Relaxed structures: TlCu3S2

In TlCu3S2, every Tl atom was replaced by Rb, In or Cs. Each began in the structure of TlCu3S2, and the atoms and the lattice relaxed within its symmetry.

TlCu3S2 (C2/m), relaxed in HSE06 (our DFT code):
{"group": "C2/m", "cell": {"a": 14.659, "b": 3.886, "c": 8.42, "beta": 111.88}, "sites": [["Cu", "4i", 0.0571, 0, 0.3969], ["Cu", "4i", 0.0939, 0.5, 0.6447], ["Cu", "4i", 0.1853, 0.5, 0.4224], ["S", "4i", 0.0209, 0.5, 0.2328], ["S", "4i", 0.1868, 0, 0.6633], ["Tl", "4i", 0.1374, 0, 0.0523]]}

TlCu3S2 (C2/m), relaxed in BEEF-vdW (VASP):
{"group": "C2/m", "cell": {"a": 14.749, "b": 3.917, "c": 8.576, "beta": 111.94}, "sites": [["Cu", "4i", 0.0623, 0, 0.4058], ["Cu", "4i", 0.0907, 0.5, 0.637], ["Cu", "4i", 0.1876, 0.5, 0.4078], ["S", "4i", 0.0232, 0.5, 0.2371], ["S", "4i", 0.1858, 0, 0.676], ["Tl", "4i", 0.139, 0, 0.0508]]}

TlCu3S2 (C2/m), relaxed in r2SCAN+rVV10 (our DFT code):
{"group": "C2/m", "cell": {"a": 14.342, "b": 3.779, "c": 8.321, "beta": 111.01}, "sites": [["Cu", "4i", 0.0576, 0, 0.4038], ["Cu", "4i", 0.0878, 0.5, 0.6385], ["Cu", "4i", 0.1868, 0.5, 0.4262], ["S", "4i", 0.0244, 0.5, 0.228], ["S", "4i", 0.1874, 0, 0.6697], ["Tl", "4i", 0.1404, 0, 0.0471]]}

TlCu3S2 (C2/m), relaxed in r2SCAN0 (our DFT code):
{"group": "C2/m", "cell": {"a": 14.581, "b": 3.86, "c": 8.37, "beta": 111.48}, "sites": [["Cu", "4i", 0.0573, 0, 0.3971], ["Cu", "4i", 0.0939, 0.5, 0.6469], ["Cu", "4i", 0.1855, 0.5, 0.4273], ["S", "4i", 0.0221, 0.5, 0.2322], ["S", "4i", 0.1868, 0, 0.6618], ["Tl", "4i", 0.1371, 0, 0.0488]]}

TlCu3S2 (C2/m), relaxed in LDA (SIESTA):
{"group": "C2/m", "cell": {"a": 14.148, "b": 3.726, "c": 8.117, "beta": 111.14}, "sites": [["Cu", "4i", 0.0556, 0, 0.4014], ["Cu", "4i", 0.0858, 0.5, 0.6369], ["Cu", "4i", 0.1869, 0.5, 0.4332], ["S", "4i", 0.0245, 0.5, 0.2205], ["S", "4i", 0.1894, 0, 0.6756], ["Tl", "4i", 0.1411, 0, 0.0463]]}

RbCu3S2 (C2/m), relaxed in HSE06 (our DFT code):
{"group": "C2/m", "cell": {"a": 14.851, "b": 3.958, "c": 8.481, "beta": 112.38}, "sites": [["Cu", "4i", 0.0635, 0, 0.406], ["Cu", "4i", 0.0955, 0.5, 0.637], ["Cu", "4i", 0.1885, 0.5, 0.4226], ["Rb", "4i", 0.1346, 0, 0.0429], ["S", "4i", 0.0231, 0.5, 0.2518], ["S", "4i", 0.1907, 0, 0.6749]]}

RbCu3S2 (C2/m), relaxed in r2SCAN (our DFT code):
{"group": "C2/m", "cell": {"a": 14.587, "b": 3.89, "c": 8.483, "beta": 111.86}, "sites": [["Cu", "4i", 0.0648, 0, 0.4125], ["Cu", "4i", 0.0921, 0.5, 0.6328], ["Cu", "4i", 0.1903, 0.5, 0.4234], ["Rb", "4i", 0.1351, 0, 0.0426], ["S", "4i", 0.0252, 0.5, 0.2501], ["S", "4i", 0.1902, 0, 0.6794]]}

RbCu3S2 (C2/m), relaxed in BEEF-vdW (VASP):
{"group": "C2/m", "cell": {"a": 14.872, "b": 3.981, "c": 8.664, "beta": 112.43}, "sites": [["Cu", "4i", 0.0683, 0, 0.4141], ["Cu", "4i", 0.0932, 0.5, 0.6344], ["Cu", "4i", 0.1911, 0.5, 0.4143], ["Rb", "4i", 0.1347, 0, 0.0403], ["S", "4i", 0.0257, 0.5, 0.2528], ["S", "4i", 0.1897, 0, 0.6853]]}

RbCu3S2 (C2/m), relaxed in r2SCAN+rVV10 (our DFT code):
{"group": "C2/m", "cell": {"a": 14.501, "b": 3.862, "c": 8.396, "beta": 111.8}, "sites": [["Cu", "4i", 0.063, 0, 0.4111], ["Cu", "4i", 0.0912, 0.5, 0.6334], ["Cu", "4i", 0.19, 0.5, 0.426], ["Rb", "4i", 0.1361, 0, 0.0427], ["S", "4i", 0.0251, 0.5, 0.2459], ["S", "4i", 0.1905, 0, 0.6795]]}

RbCu3S2 (C2/m), relaxed in r2SCAN0 (our DFT code):
{"group": "C2/m", "cell": {"a": 14.802, "b": 3.934, "c": 8.396, "beta": 112.13}, "sites": [["Cu", "4i", 0.0638, 0, 0.4063], ["Cu", "4i", 0.096, 0.5, 0.6385], ["Cu", "4i", 0.1886, 0.5, 0.4262], ["Rb", "4i", 0.1342, 0, 0.0425], ["S", "4i", 0.0234, 0.5, 0.2518], ["S", "4i", 0.1915, 0, 0.6751]]}

RbCu3S2 (C2/m), relaxed in LDA (SIESTA):
{"group": "C2/m", "cell": {"a": 14.274, "b": 3.81, "c": 8.197, "beta": 112.2}, "sites": [["Cu", "4i", 0.0571, 0, 0.405], ["Cu", "4i", 0.0886, 0.5, 0.6329], ["Cu", "4i", 0.1894, 0.5, 0.4349], ["Rb", "4i", 0.1385, 0, 0.0467], ["S", "4i", 0.0241, 0.5, 0.2357], ["S", "4i", 0.1909, 0, 0.6785]]}

InCu3S2 (C2/m), relaxed in PBEsol (our DFT code):
{"group": "C2/m", "cell": {"a": 14.176, "b": 3.716, "c": 8.233, "beta": 110.62}, "sites": [["Cu", "4i", 0.0572, 0, 0.4026], ["Cu", "4i", 0.0863, 0.5, 0.6409], ["Cu", "4i", 0.1866, 0.5, 0.4288], ["In", "4i", 0.1409, 0, 0.0492], ["S", "4i", 0.0255, 0.5, 0.2207], ["S", "4i", 0.1874, 0, 0.671]]}

InCu3S2 (C2/m), relaxed in r2SCAN (our DFT code):
{"group": "C2/m", "cell": {"a": 14.29, "b": 3.752, "c": 8.462, "beta": 109.17}, "sites": [["Cu", "4i", 0.0585, 0, 0.4055], ["Cu", "4i", 0.084, 0.5, 0.6394], ["Cu", "4i", 0.1875, 0.5, 0.4298], ["In", "4i", 0.1406, 0, 0.0648], ["S", "4i", 0.03, 0.5, 0.2271], ["S", "4i", 0.1836, 0, 0.6635]]}

InCu3S2 (C2/m), relaxed in BEEF-vdW (VASP):
{"group": "C2/m", "cell": {"a": 14.672, "b": 3.874, "c": 8.557, "beta": 111.28}, "sites": [["Cu", "4i", 0.0614, 0, 0.4046], ["Cu", "4i", 0.088, 0.5, 0.638], ["Cu", "4i", 0.1875, 0.5, 0.4107], ["In", "4i", 0.1406, 0, 0.0565], ["S", "4i", 0.0243, 0.5, 0.2307], ["S", "4i", 0.1845, 0, 0.673]]}

InCu3S2 (C2/m), relaxed in r2SCAN+rVV10 (our DFT code):
{"group": "C2/m", "cell": {"a": 14.223, "b": 3.725, "c": 8.349, "beta": 109.93}, "sites": [["Cu", "4i", 0.0574, 0, 0.4042], ["Cu", "4i", 0.0847, 0.5, 0.6409], ["Cu", "4i", 0.1867, 0.5, 0.4316], ["In", "4i", 0.1398, 0, 0.0501], ["S", "4i", 0.0278, 0.5, 0.222], ["S", "4i", 0.186, 0, 0.6666]]}

InCu3S2 (C2/m), relaxed in r2SCAN0 (our DFT code):
{"group": "C2/m", "cell": {"a": 14.295, "b": 3.793, "c": 8.529, "beta": 108.33}, "sites": [["Cu", "4i", 0.0564, 0, 0.3964], ["Cu", "4i", 0.0876, 0.5, 0.6535], ["Cu", "4i", 0.1863, 0.5, 0.4375], ["In", "4i", 0.1401, 0, 0.0704], ["S", "4i", 0.0324, 0.5, 0.2255], ["S", "4i", 0.1794, 0, 0.6497]]}

InCu3S2 (C2/m), relaxed in LDA (SIESTA):
{"group": "C2/m", "cell": {"a": 14.06, "b": 3.682, "c": 8.13, "beta": 110.7}, "sites": [["Cu", "4i", 0.0561, 0, 0.4025], ["Cu", "4i", 0.0843, 0.5, 0.6387], ["Cu", "4i", 0.1868, 0.5, 0.4359], ["In", "4i", 0.1406, 0, 0.0454], ["S", "4i", 0.0263, 0.5, 0.2163], ["S", "4i", 0.1897, 0, 0.6767]]}

CsCu3S2 (C2/m), relaxed in HSE06 (our DFT code):
{"group": "C2/m", "cell": {"a": 14.902, "b": 3.98, "c": 8.765, "beta": 111.11}, "sites": [["Cs", "4i", 0.1375, 0, 0.0433], ["Cu", "4i", 0.0633, 0, 0.4061], ["Cu", "4i", 0.0933, 0.5, 0.6305], ["Cu", "4i", 0.1887, 0.5, 0.4257], ["S", "4i", 0.0256, 0.5, 0.2602], ["S", "4i", 0.187, 0, 0.6624]]}

CsCu3S2 (C2/m), relaxed in r2SCAN (our DFT code):
{"group": "C2/m", "cell": {"a": 14.645, "b": 3.911, "c": 8.794, "beta": 110.64}, "sites": [["Cs", "4i", 0.1385, 0, 0.0431], ["Cu", "4i", 0.0636, 0, 0.4123], ["Cu", "4i", 0.0897, 0.5, 0.6258], ["Cu", "4i", 0.1901, 0.5, 0.4267], ["S", "4i", 0.0274, 0.5, 0.2589], ["S", "4i", 0.1864, 0, 0.6649]]}

CsCu3S2 (C2/m), relaxed in BEEF-vdW (VASP):
{"group": "C2/m", "cell": {"a": 14.935, "b": 4.008, "c": 8.944, "beta": 111.21}, "sites": [["Cs", "4i", 0.1374, 0, 0.0419], ["Cu", "4i", 0.0674, 0, 0.4135], ["Cu", "4i", 0.0912, 0.5, 0.6277], ["Cu", "4i", 0.191, 0.5, 0.4174], ["S", "4i", 0.0278, 0.5, 0.2611], ["S", "4i", 0.1859, 0, 0.6717]]}

CsCu3S2 (C2/m), relaxed in r2SCAN+rVV10 (our DFT code):
{"group": "C2/m", "cell": {"a": 14.551, "b": 3.88, "c": 8.705, "beta": 110.6}, "sites": [["Cs", "4i", 0.1395, 0, 0.0428], ["Cu", "4i", 0.0617, 0, 0.4108], ["Cu", "4i", 0.0887, 0.5, 0.6266], ["Cu", "4i", 0.1897, 0.5, 0.4291], ["S", "4i", 0.0272, 0.5, 0.2545], ["S", "4i", 0.1866, 0, 0.6647]]}

CsCu3S2 (C2/m), relaxed in r2SCAN0 (our DFT code):
{"group": "C2/m", "cell": {"a": 14.856, "b": 3.957, "c": 8.702, "beta": 110.84}, "sites": [["Cs", "4i", 0.1376, 0, 0.0425], ["Cu", "4i", 0.0633, 0, 0.406], ["Cu", "4i", 0.0936, 0.5, 0.6314], ["Cu", "4i", 0.1886, 0.5, 0.4292], ["S", "4i", 0.0257, 0.5, 0.2603], ["S", "4i", 0.1874, 0, 0.6612]]}

CsCu3S2 (C2/m), relaxed in LDA (SIESTA):
{"group": "C2/m", "cell": {"a": 14.322, "b": 3.825, "c": 8.462, "beta": 111.04}, "sites": [["Cs", "4i", 0.1412, 0, 0.0458], ["Cu", "4i", 0.0563, 0, 0.4053], ["Cu", "4i", 0.0865, 0.5, 0.6269], ["Cu", "4i", 0.1893, 0.5, 0.4372], ["S", "4i", 0.0265, 0.5, 0.2445], ["S", "4i", 0.1872, 0, 0.6658]]}

CsCu3S2 (C2/m), held on the lattice of TlCu3S2, relaxed in HSE06 (our DFT code):
{"group": "C2/m", "cell": {"a": 14.655, "b": 3.886, "c": 8.425, "beta": 111.87}, "sites": [["Cs", "4i", 0.1405, 0, 0.0437], ["Cu", "4i", 0.058, 0, 0.4015], ["Cu", "4i", 0.091, 0.5, 0.6338], ["Cu", "4i", 0.1884, 0.5, 0.4332], ["S", "4i", 0.0242, 0.5, 0.2469], ["S", "4i", 0.1882, 0, 0.6642]]}

CsCu3S2 (C2/m), held on the lattice of TlCu3S2, relaxed in PBEsol (our DFT code):
{"group": "C2/m", "cell": {"a": 14.261, "b": 3.762, "c": 8.253, "beta": 111.16}, "sites": [["Cs", "4i", 0.1429, 0, 0.043], ["Cu", "4i", 0.057, 0, 0.4036], ["Cu", "4i", 0.0875, 0.5, 0.6324], ["Cu", "4i", 0.1884, 0.5, 0.4344], ["S", "4i", 0.026, 0.5, 0.2389], ["S", "4i", 0.1878, 0, 0.6672]]}

CsCu3S2 (C2/m), held on the lattice of TlCu3S2, relaxed in r2SCAN (our DFT code):
{"group": "C2/m", "cell": {"a": 14.425, "b": 3.809, "c": 8.418, "beta": 111.03}, "sites": [["Cs", "4i", 0.142, 0, 0.0419], ["Cu", "4i", 0.0583, 0, 0.4063], ["Cu", "4i", 0.0878, 0.5, 0.6303], ["Cu", "4i", 0.1889, 0.5, 0.4332], ["S", "4i", 0.0264, 0.5, 0.2448], ["S", "4i", 0.1876, 0, 0.6656]]}

CsCu3S2 (C2/m), held on the lattice of TlCu3S2, relaxed in BEEF-vdW (VASP):
{"group": "C2/m", "cell": {"a": 14.747, "b": 3.916, "c": 8.576, "beta": 111.93}, "sites": [["Cs", "4i", 0.1398, 0, 0.0422], ["Cu", "4i", 0.0615, 0, 0.4078], ["Cu", "4i", 0.0898, 0.5, 0.6309], ["Cu", "4i", 0.1897, 0.5, 0.4261], ["S", "4i", 0.0254, 0.5, 0.2482], ["S", "4i", 0.1882, 0, 0.6719]]}

CsCu3S2 (C2/m), held on the lattice of TlCu3S2, relaxed in r2SCAN+rVV10 (our DFT code):
{"group": "C2/m", "cell": {"a": 14.34, "b": 3.779, "c": 8.321, "beta": 110.99}, "sites": [["Cs", "4i", 0.1434, 0, 0.042], ["Cu", "4i", 0.0571, 0, 0.4046], ["Cu", "4i", 0.0869, 0.5, 0.6312], ["Cu", "4i", 0.1885, 0.5, 0.435], ["S", "4i", 0.0264, 0.5, 0.2405], ["S", "4i", 0.1877, 0, 0.6657]]}

CsCu3S2 (C2/m), held on the lattice of TlCu3S2, relaxed in r2SCAN0 (our DFT code):
{"group": "C2/m", "cell": {"a": 14.589, "b": 3.859, "c": 8.367, "beta": 111.46}, "sites": [["Cs", "4i", 0.1413, 0, 0.0429], ["Cu", "4i", 0.0581, 0, 0.4014], ["Cu", "4i", 0.0906, 0.5, 0.634], ["Cu", "4i", 0.1883, 0.5, 0.4358], ["S", "4i", 0.0249, 0.5, 0.2467], ["S", "4i", 0.188, 0, 0.6628]]}

CsCu3S2 (C2/m), held on the lattice of TlCu3S2, relaxed in LDA (SIESTA):
{"group": "C2/m", "cell": {"a": 14.149, "b": 3.726, "c": 8.118, "beta": 111.15}, "sites": [["Cs", "4i", 0.1452, 0, 0.0442], ["Cu", "4i", 0.054, 0, 0.4006], ["Cu", "4i", 0.0853, 0.5, 0.6323], ["Cu", "4i", 0.1881, 0.5, 0.44], ["S", "4i", 0.0263, 0.5, 0.2315], ["S", "4i", 0.188, 0, 0.6678]]}
